Relaxed structures: AgS2

In AgS2, every Ag atom was replaced by Ni or Au. Each began in the structure of AgS2, and the atoms and the lattice relaxed within its symmetry.

AgS2 (Pa-3), relaxed in LDA (Quantum ESPRESSO):
{"group": "Pa-3", "cell": {"a": 6.036}, "sites": [["Ag", "4a", 0, 0, 0], ["S", "8c", 0.0961, 0.5961, 0.9039]]}

NiS2 (Pa-3), relaxed in r2SCAN (VASP):
{"group": "Pa-3", "cell": {"a": 5.593}, "sites": [["Ni", "4a", 0, 0, 0], ["S", "8c", 0.1062, 0.6062, 0.8938]]}

NiS2 (Pa-3), relaxed in LDA (Quantum ESPRESSO):
{"group": "Pa-3", "cell": {"a": 5.473}, "sites": [["Ni", "4a", 0, 0, 0], ["S", "8c", 0.1102, 0.6102, 0.8898]]}

AuS2 (Pa-3), unstable to distortion according to a learned potential, relaxed in r2SCAN (VASP) (doubtful: two programs disagree under PBEsol):
{"group": "Pa-3", "cell": {"a": 6.176}, "sites": [["Au", "4a", 0, 0, 0], ["S", "8c", 0.0935, 0.5935, 0.9065]]}

AuS2 (Pa-3), unstable to distortion according to a learned potential, relaxed in PBEsol (VASP) (doubtful: two programs disagree under PBEsol):
{"group": "Pa-3", "cell": {"a": 6.103}, "sites": [["Au", "4a", 0, 0, 0], ["S", "8c", 0.0952, 0.5952, 0.9048]]}

AuS2 (Pa-3), unstable to distortion according to a learned potential, relaxed in LDA (Quantum ESPRESSO):
{"group": "Pa-3", "cell": {"a": 6.049}, "sites": [["Au", "4a", 0, 0, 0], ["S", "8c", 0.096, 0.596, 0.904]]}

NiS2 (Pa-3), held on the lattice of AgS2, spin-polarized, relaxed in r2SCAN (VASP):
{"group": "Pa-3", "cell": {"a": 6.192}, "sites": [["Ni", "4a", 0, 0, 0], ["S", "8c", 0.0984, 0.5984, 0.9016]]}

NiS2 (Pa-3), held on the lattice of AgS2, spin-polarized, relaxed in PBEsol (VASP):
{"group": "Pa-3", "cell": {"a": 6.101}, "sites": [["Ni", "4a", 0, 0, 0], ["S", "8c", 0.0994, 0.5994, 0.9006]]}

NiS2 (Pa-3), held on the lattice of AgS2, spin-polarized, relaxed in LDA (Quantum ESPRESSO) (doubtful):
{"group": "Pa-3", "cell": {"a": 6.037}, "sites": [["Ni", "4a", 0, 0, 0], ["S", "8c", 0.1008, 0.6008, 0.8992]]}
